Relaxed structures: Ge3Si2C

One point defect at a time was put into Ge3Si2C: Si vacancy; Ge vacancy (next to 4 Si). The perfect cell has 54 atoms. Its lattice was held, and the atoms relaxed.

Ge3Si2C (I-4m2), relaxed in r2SCAN (our DFT code):
{"group": "I-4m2", "cell": {"a": 3.696, "c": 15.817}, "sites": [["C", "2a", 0, 0, 0], ["Ge", "2c", 0, 0.5, 0.25], ["Ge", "4f", 0, 0.5, 0.5678], ["Si", "4e", 0, 0, 0.3407]]}

Ge3Si2C (I-4m2), relaxed in PBEsol (our DFT code):
{"group": "I-4m2", "cell": {"a": 3.687, "c": 15.809}, "sites": [["C", "2a", 0, 0, 0], ["Ge", "2c", 0, 0.5, 0.25], ["Ge", "4f", 0, 0.5, 0.567], ["Si", "4e", 0, 0, 0.341]]}

Ge3Si2C (I-4m2), relaxed in LDA (CP2K):
{"group": "I-4m2", "cell": {"a": 3.642, "c": 15.634}, "sites": [["C", "2a", 0, 0, 0], ["Ge", "2c", 0, 0.5, 0.25], ["Ge", "4f", 0, 0.5, 0.5674], ["Si", "4e", 0, 0, 0.341]]}

A neutral Si vacancy in Ge3Si2C (I-4m2), 54-atom cell, relaxed in r2SCAN (our DFT code):
{"group": "Imm2", "cell": {"a": 11.088, "b": 11.088, "c": 15.817}, "sites": [["C", "2b", 0, 0.5, 0.6691], ["C", "4c", 0.1616, 0, 0.17], ["C", "4d", 0, 0.1662, 0.6686], ["C", "8e", 0.1619, 0.3307, 0.1642], ["Ge", "2a", 0, 0, 0.0997], ["Ge", "2a", 0, 0, 0.4164], ["Ge", "2a", 0, 0, 0.7367], ["Ge", "4c", 0.137, 0.5, 0.2295], ["Ge", "4c", 0.1682, 0.5, 0.9156], ["Ge", "4c", 0.1713, 0.5, 0.6031], ["Ge", "4d", 0, 0.3291, 0.0934], ["Ge", "4d", 0, 0.3335, 0.7361], ["Ge", "4d", 0, 0.3691, 0.4179], ["Ge", "8e", 0.1628, 0.1691, 0.2352], ["Ge", "8e", 0.1657, 0.1662, 0.6], ["Ge", "8e", 0.171, 0.1644, 0.9159], ["Si", "2b", 0, 0.5, 0.005], ["Si", "4c", 0.1661, 0, 0.5077], ["Si", "4c", 0.1841, 0, 0.823], ["Si", "4d", 0, 0.1619, 0.0028], ["Si", "4d", 0, 0.1833, 0.3308], ["Si", "8e", 0.1642, 0.3356, 0.5091], ["Si", "8e", 0.1687, 0.3321, 0.8257]]}

A neutral Si vacancy in Ge3Si2C (I-4m2), 54-atom cell, relaxed in PBEsol (our DFT code):
{"group": "Imm2", "cell": {"a": 11.061, "b": 11.061, "c": 15.809}, "sites": [["C", "2b", 0, 0.5, 0.6689], ["C", "4c", 0.162, 0, 0.1697], ["C", "4d", 0, 0.1663, 0.669], ["C", "8e", 0.1617, 0.33, 0.1646], ["Ge", "2a", 0, 0, 0.1004], ["Ge", "2a", 0, 0, 0.4168], ["Ge", "2a", 0, 0, 0.7368], ["Ge", "4c", 0.1346, 0.5, 0.23], ["Ge", "4c", 0.1683, 0.5, 0.9159], ["Ge", "4c", 0.1704, 0.5, 0.603], ["Ge", "4d", 0, 0.3284, 0.0944], ["Ge", "4d", 0, 0.3337, 0.7354], ["Ge", "4d", 0, 0.3721, 0.4139], ["Ge", "8e", 0.1624, 0.1683, 0.2345], ["Ge", "8e", 0.166, 0.1665, 0.6013], ["Ge", "8e", 0.172, 0.1641, 0.9162], ["Si", "2b", 0, 0.5, 0.0058], ["Si", "4c", 0.1662, 0, 0.5086], ["Si", "4c", 0.1852, 0, 0.8224], ["Si", "4d", 0, 0.1616, 0.0026], ["Si", "4d", 0, 0.1829, 0.3314], ["Si", "8e", 0.1616, 0.335, 0.5085], ["Si", "8e", 0.1689, 0.3319, 0.8257]]}

A neutral Si vacancy in Ge3Si2C (I-4m2), 54-atom cell, relaxed in LDA (CP2K):
{"group": "Imm2", "cell": {"a": 10.926, "b": 10.926, "c": 15.634}, "sites": [["C", "2b", 0, 0.5, 0.6691], ["C", "4c", 0.1621, 0, 0.1697], ["C", "4d", 0, 0.1661, 0.6688], ["C", "8e", 0.1618, 0.3302, 0.1644], ["Ge", "2a", 0, 0, 0.1001], ["Ge", "2a", 0, 0, 0.4166], ["Ge", "2a", 0, 0, 0.7369], ["Ge", "4c", 0.1357, 0.5, 0.2302], ["Ge", "4c", 0.1683, 0.5, 0.9157], ["Ge", "4c", 0.1704, 0.5, 0.6028], ["Ge", "4d", 0, 0.3288, 0.094], ["Ge", "4d", 0, 0.3334, 0.7358], ["Ge", "4d", 0, 0.371, 0.4151], ["Ge", "8e", 0.1628, 0.1686, 0.2348], ["Ge", "8e", 0.166, 0.1663, 0.6007], ["Ge", "8e", 0.1717, 0.1643, 0.9163], ["Si", "2b", 0, 0.5, 0.0055], ["Si", "4c", 0.1661, 0, 0.5083], ["Si", "4c", 0.1848, 0, 0.8229], ["Si", "4d", 0, 0.1617, 0.0029], ["Si", "4d", 0, 0.183, 0.3308], ["Si", "8e", 0.1622, 0.3351, 0.5088], ["Si", "8e", 0.1688, 0.3319, 0.8257]]}

A neutral Ge vacancy (next to 4 Si) in Ge3Si2C (I-4m2), 54-atom cell, relaxed in r2SCAN (our DFT code):
{"group": "I-4m2", "cell": {"a": 11.088, "c": 15.817}, "sites": [["C", "2a", 0, 0, 0], ["C", "8g", 0.165, 0.165, 0.5], ["C", "8i", 0, 0.3288, 0.9935], ["Ge", "4f", 0, 0.5, 0.5726], ["Ge", "8h", 0.1689, 0.3311, 0.75], ["Ge", "8i", 0, 0.1612, 0.9279], ["Ge", "8i", 0, 0.1649, 0.5684], ["Ge", "8i", 0, 0.1892, 0.255], ["Ge", "16j", 0.1622, 0.3344, 0.0644], ["Si", "4e", 0, 0, 0.338], ["Si", "8i", 0, 0.3308, 0.6612], ["Si", "8i", 0, 0.3774, 0.344], ["Si", "16j", 0.1628, 0.1715, 0.1603]]}

A neutral Ge vacancy (next to 4 Si) in Ge3Si2C (I-4m2), 54-atom cell, relaxed in PBEsol (our DFT code):
{"group": "I-4m2", "cell": {"a": 11.061, "c": 15.809}, "sites": [["C", "2a", 0, 0, 0], ["C", "8g", 0.1645, 0.1645, 0.5], ["C", "8i", 0, 0.3302, 0.9945], ["Ge", "4f", 0, 0.5, 0.5711], ["Ge", "8h", 0.1692, 0.3308, 0.75], ["Ge", "8i", 0, 0.1624, 0.9294], ["Ge", "8i", 0, 0.1641, 0.5677], ["Ge", "8i", 0, 0.1893, 0.2551], ["Ge", "16j", 0.1627, 0.3367, 0.0647], ["Si", "4e", 0, 0, 0.3367], ["Si", "8i", 0, 0.3307, 0.6609], ["Si", "8i", 0, 0.3803, 0.3394], ["Si", "16j", 0.1625, 0.1716, 0.1596]]}

A neutral Ge vacancy (next to 4 Si) in Ge3Si2C (I-4m2), 54-atom cell, relaxed in LDA (CP2K):
{"group": "I-4m2", "cell": {"a": 10.926, "c": 15.634}, "sites": [["C", "2a", 0, 0, 0], ["C", "8g", 0.1646, 0.1646, 0.5], ["C", "8i", 0, 0.3297, 0.9942], ["Ge", "4f", 0, 0.5, 0.5719], ["Ge", "8h", 0.1691, 0.3309, 0.75], ["Ge", "8i", 0, 0.1621, 0.9289], ["Ge", "8i", 0, 0.1646, 0.568], ["Ge", "8i", 0, 0.1891, 0.2548], ["Ge", "16j", 0.1626, 0.3357, 0.0647], ["Si", "4e", 0, 0, 0.3374], ["Si", "8i", 0, 0.3308, 0.661], ["Si", "8i", 0, 0.3792, 0.3411], ["Si", "16j", 0.1627, 0.1715, 0.1597]]}
